Relaxed structures: LaLuTa2O8

In LaLuTa2O8, one Ta atom in 4 (site 2 of 2) was replaced by Sn, Hf or W. All runs used one cell of 24 atoms, in which the atoms and the lattice relaxed.

LaLuTa2O8 (P2), relaxed in r2SCAN (VASP):
{"group": "P2", "cell": {"a": 5.188, "b": 5.601, "c": 5.372, "beta": 96.31}, "sites": [["La", "1a", 0, 0.7683, 0], ["Lu", "1b", 0, 0.2265, 0.5], ["O", "2e", 0.2518, 0.9121, 0.3693], ["O", "2e", 0.2526, 0.1016, 0.8441], ["O", "2e", 0.268, 0.4259, 0.2548], ["O", "2e", 0.2836, 0.5633, 0.7498], ["Ta", "1c", 0.5, 0.3121, 0], ["Ta", "1d", 0.5, 0.6874, 0.5]]}

Sn substituting for Ta (site 2 of 2) in LaLuTa2O8 (P2), 1 in 4, spin-polarized, relaxed in r2SCAN (VASP):
24
Lattice="4.6182 0 5.2853 -5.1994 5.6273 0.0515 -5.1994 -5.6273 0.0515" pbc="T T T"
La -5.199 -1.269 0.051
Ta -2.612 1.757 0.056
La -5.199 4.327 0.051
O -6.622 0.547 0.881
O -1.4 0.578 0.884
O -1.558 -2.53 1.336
O -3.958 -3.243 1.355
O -6.825 -2.43 1.396
O -3.947 2.397 1.416
O 1.105 -0.484 1.95
O -4.153 -0.428 1.975
Sn -2.89 -1.851 2.694
Lu -5.531 1.296 2.699
Lu -0.25 1.296 2.69
Ta -2.89 3.875 2.694
O -6.886 -0.484 3.439
O -1.628 -0.428 3.413
O -1.823 -3.243 4.034
O 1.044 -2.43 3.993
O -1.834 2.397 3.973
O -4.223 -2.53 4.052
O 0.842 0.547 4.507
O -4.381 0.578 4.505
Ta -3.169 1.757 5.332

Sn substituting for Ta (site 2 of 2) in LaLuTa2O8 (P2), 1 in 4, spin-polarized, relaxed in PBEsol (VASP):
24
Lattice="4.5932 0 5.2642 -5.1791 5.5686 0.0581 -5.1791 -5.5686 0.0581" pbc="T T T"
La -5.179 -1.272 0.058
Ta -2.595 1.727 0.05
La -5.179 4.271 0.058
O -6.597 0.518 0.9
O -1.389 0.537 0.872
O -3.946 -3.199 1.335
O -1.546 -2.513 1.356
O -6.768 -2.448 1.437
O -3.934 2.406 1.387
O 1.098 -0.463 1.941
O -4.149 -0.378 1.956
Sn -2.882 -1.769 2.69
Lu -5.501 1.286 2.703
Lu -0.264 1.286 2.678
Ta -2.882 3.821 2.69
O -6.863 -0.463 3.439
O -1.616 -0.378 3.425
O 1.003 -2.448 3.943
O -1.819 -3.199 4.046
O -4.219 -2.513 4.024
O -1.831 2.406 3.993
O -4.376 0.537 4.508
O 0.832 0.518 4.48
Ta -3.17 1.727 5.33

Hf substituting for Ta (site 2 of 2) in LaLuTa2O8 (P2), 1 in 4, spin-polarized, relaxed in r2SCAN (VASP):
24
Lattice="4.6106 0 5.3009 -5.1979 5.5997 0.0578 -5.1979 -5.5997 0.0578" pbc="T T T"
Ta -2.604 1.754 0.045
La -5.198 -1.266 0.058
La -5.198 4.298 0.058
O -6.633 0.523 0.89
O -1.395 0.572 0.858
O -3.961 -3.186 1.355
O -1.537 -2.545 1.36
O -6.815 -2.425 1.423
O -3.933 2.38 1.427
O 1.092 -0.478 1.965
O -4.135 -0.41 2.029
Hf -2.893 -1.845 2.708
Lu -5.524 1.296 2.722
Lu -0.261 1.296 2.695
Ta -2.893 3.852 2.708
O -1.65 -0.41 3.388
O -6.877 -0.478 3.451
O 1.029 -2.425 3.993
O -1.853 2.38 3.99
O -1.824 -3.186 4.061
O -4.248 -2.545 4.056
O 0.848 0.523 4.526
O -4.39 0.572 4.559
Ta -3.182 1.754 5.371

Hf substituting for Ta (site 2 of 2) in LaLuTa2O8 (P2), 1 in 4, spin-polarized, relaxed in PBEsol (VASP):
24
Lattice="4.6024 0 5.273 -5.1836 5.5443 0.0531 -5.1836 -5.5443 0.0531" pbc="T T T"
Ta -2.589 1.729 0.038
La -5.184 -1.262 0.053
La -5.184 4.246 0.053
O -6.623 0.5 0.891
O -1.396 0.526 0.868
O -3.946 -3.149 1.329
O -1.538 -2.517 1.36
O -6.769 -2.441 1.439
O -3.927 2.393 1.387
O 1.099 -0.452 1.943
O -4.156 -0.389 1.981
Hf -2.882 -1.756 2.69
Lu -5.498 1.281 2.693
Lu -0.267 1.281 2.687
Ta -2.882 3.81 2.69
O -6.864 -0.452 3.437
O -1.609 -0.389 3.399
O 1.004 -2.441 3.94
O -4.227 -2.517 4.019
O -1.838 2.393 3.993
O -1.819 -3.149 4.051
O -4.369 0.526 4.511
O 0.858 0.5 4.488
Ta -3.176 1.729 5.342

W substituting for Ta (site 2 of 2) in LaLuTa2O8 (P2), 1 in 4, spin-polarized, relaxed in r2SCAN (VASP):
24
Lattice="4.6016 0 5.2589 -5.1885 5.6036 0.0581 -5.1885 -5.6036 0.0581" pbc="T T T"
La -5.189 -1.299 0.058
Ta -7.786 1.75 0.102
La -5.189 4.297 0.058
O -1.393 0.57 0.82
O -6.577 0.558 0.891
O -3.926 -3.222 1.412
O -6.799 -2.452 1.405
O -1.578 -2.473 1.419
O -3.94 2.389 1.385
O 1.09 -0.494 1.953
O -4.121 -0.48 2.062
W -2.888 -1.728 2.688
Lu -5.497 1.297 2.719
Lu -0.278 1.297 2.656
Ta -2.888 3.841 2.688
O -1.655 -0.48 3.313
O -6.866 -0.494 3.422
O -1.849 -3.222 3.963
O -4.198 -2.473 3.956
O 1.023 -2.452 3.97
O -1.836 2.389 3.991
O 0.802 0.558 4.484
O -4.382 0.57 4.555
Ta 2.011 1.75 5.274

W substituting for Ta (site 2 of 2) in LaLuTa2O8 (P2), 1 in 4, spin-polarized, relaxed in PBEsol (VASP):
24
Lattice="4.569 0 5.2149 -5.1725 5.5647 0.0757 -5.1725 -5.5647 0.0757" pbc="T T T"
La -5.173 -1.293 0.076
Ta -7.762 1.742 0.129
La -5.173 4.266 0.076
O -1.379 0.555 0.816
O -6.549 0.541 0.905
O -3.916 -3.19 1.425
O -1.574 -2.458 1.417
O -6.769 -2.446 1.427
O -3.933 2.383 1.386
O 1.072 -0.48 1.944
O -4.12 -0.467 2.07
Lu -0.284 1.291 2.642
W -2.888 -1.719 2.683
Lu -5.492 1.291 2.724
Ta -2.888 3.807 2.683
O -1.656 -0.467 3.297
O -6.848 -0.48 3.423
O -1.86 -3.19 3.942
O -4.202 -2.458 3.949
O 0.993 -2.446 3.94
O -1.843 2.383 3.98
O 0.773 0.541 4.462
O -4.397 0.555 4.551
Ta 1.986 1.742 5.237
